Cubic VPt7 from first principles

VPt7 was built from CrPt7 (Fm-3m) by replacing Cr by V.

Method
Structure relaxed by r2SCAN in the program VASP. Also run on that structure: PBEsol+SOC (VASP). Relaxed separately: PBEsol (VASP).

Computing times, on virtual CPUs of a shared Intel Xeon server
Method | k-points | One run
r2SCAN (VASP) | 8×8×8 | not given
PBEsol (VASP) | 8×8×8 | not given
PBEsol+SOC (VASP) | 8×8×8 | not given
LAK (VASP) | 8×8×8 | not given
PBEsol+DMFT (w2dynamics) | 12×12×12 | 9.1 min on 8 CPUs
One run is the wall time to compute the 8-atom cell from scratch, at fixed geometry with those k-points, plus any analysis of its bands, orbitals and charges, which differs between methods. DMFT's k-points and times are for primitive cells, which can have fewer atoms, and one run covers its bands and all the iterations of its loop.

r2SCAN tends to overstate a metal's moments. The density of states is a broadened average over interpolated bands, and can be 20% or more from the value at the Fermi level itself. Bulk VPt7 was computed with parallel spins. At its relaxed geometry under PBEsol, one antiparallel start ends about 40 meV per magnetic atom higher, and no other order was tried. That test may not hold for r2SCAN, which finds much larger moments.

Structure
The crystal is cubic (Fm-3m). Its primitive cell in POSCAR format:
VPt7
1.0
0 3.9287 3.9287
3.9287 0 3.9287
3.9287 3.9287 0
V Pt
1 7
Direct
0 0 0
0.5 0.5 0.5
0.5 0 0
0.5 0 0.5
0 0.5 0.5
0 0.5 0
0.5 0.5 0
0 0 0.5

Properties
Property | r2SCAN | PBEsol | PBEsol+SOC
Formation energy (eV/atom) | −0.247 | −0.207 | n/a
Spin moment per atom (μB) | 0.21 | 0.15 | 0.14
Volume per atom (Å³) | 15.16 | 14.77 | n/a
Bulk modulus (GPa) | 257 | 279 | n/a
Density of states at E_F (states/eV per atom) | 1.28 | 1.41 | 1.37
Shear modulus (GPa) | 77 | 91 | n/a

It has no band gap in r2SCAN, and the states at the Fermi level are mainly Pt d. With 10×10×10 k-points in place of 8×8×8, r2SCAN gives a spin moment per atom of 0.14 μB. The hybrid HSE06 in the program VASP has no result, as it failed a test of convergence. Dynamical mean-field theory (PBEsol+DMFT in w2dynamics; U = 4.9 eV and J = 0.64 eV on V d) describes the paramagnet at 600 K. Such results depend on U and J. The paramagnet is a metal whose quasiparticles are damped, so its mass enhancement is rough. It has a mass enhancement of 1.4 and unscreened d moments of up to 1.4 μB.

Stability
At 0 K, the machine-learned potential PET-OMat-S finds no imaginary vibration in a supercell of 64 atoms.